Tetragonal VIrGa from first principles

VIrGa was modelled from VRuGa (I4mm) by replacing Ru by Ir.

r2SCAN: meta-GGA DFT (our DFT code), gave the structure
HSE06: hybrid DFT (our DFT code), relaxed for itself

Computing times, on virtual CPUs of a shared Intel Xeon server
Method | k-points | One run
r2SCAN (our DFT code) | 13×13×13 | 52 s on 1 CPU
r2SCAN+rVV10 (our DFT code) | 13×13×13 | 46 s on 1 CPU
TM (VASP) | 13×13×13 | not given
HSE03 (our DFT code) | 11×11×11 | 95 s on 4 CPUs
HSE06 (our DFT code) | 11×11×11 | 76 s on 4 CPUs
One run is the wall time to compute the 3-atom cell from scratch, at fixed geometry with those k-points, plus any analysis of its bands, orbitals and charges, which differs between methods.

The cell's proportions changed by 24% as it relaxed. The plasma energy is the unscreened one, from the bands' slopes on the Fermi surface, which was sampled on a fine grid of its own, and not on the k-mesh. It is not the plasmon's energy, which is shifted by transitions between bands. Among metals that have been measured, Drude fits to optical data mostly come within 10% of such values for simple and noble metals. They are up to about 40% lower for transition metals and their compounds, and lower still for strongly correlated ones. The mean over directions is a root mean square. Spin-orbit coupling can matter with Ir: in tests on metals with 5d elements, it lowered the plasma energy by 5% typically and 17% at most. The resistivity is only the part that phonons cause in a perfect, ordered crystal, by the Boltzmann equation with harmonic phonons and no thermal expansion. In tests, half of 74 compounds measured 1.1 to 2 times r2SCAN's value, or 1.2 to 2.1 times PBEsol's, in part from their defects. A quarter measured more, carbides often several times as much, and a few about a third less than was computed. Spin-orbit coupling is left out, and can matter with Ir: in tests with Ta, W, Re, Ir and Pt, leaving it out put the resistivity 4 to 36% low. The mean over directions is the inverse of the mean conductivity, and is near a polycrystal's value. HSE06 tends to make a metal's bands too wide and its moments too large, so a GGA is often nearer to measurement.

Tetragonal, I4mm (No. 107), with a = 2.827 Å, c = 10.329 Å
V 2a (0, 0, 0.9957)
Ga 2a (0, 0, 0.3252)
Ir 2a (0, 0, 0.6578)

Property | Method and value
Formation energy (eV/atom) | r2SCAN gives −0.451, HSE06 gives −0.515
Volume per atom (Å³) | r2SCAN gives 13.76, HSE06 gives 13.66
Resistivity from phonons at 300 K (mean over directions), in μΩ cm | r2SCAN gives 38.8
Drude plasma energy (mean over directions), in eV | r2SCAN gives 4.26

It has no band gap in r2SCAN, and the states at the Fermi level are mainly V d. It has none in HSE03 or HSE06 either.

At 0 K, r2SCAN finds no imaginary vibration in a supercell of 375 atoms.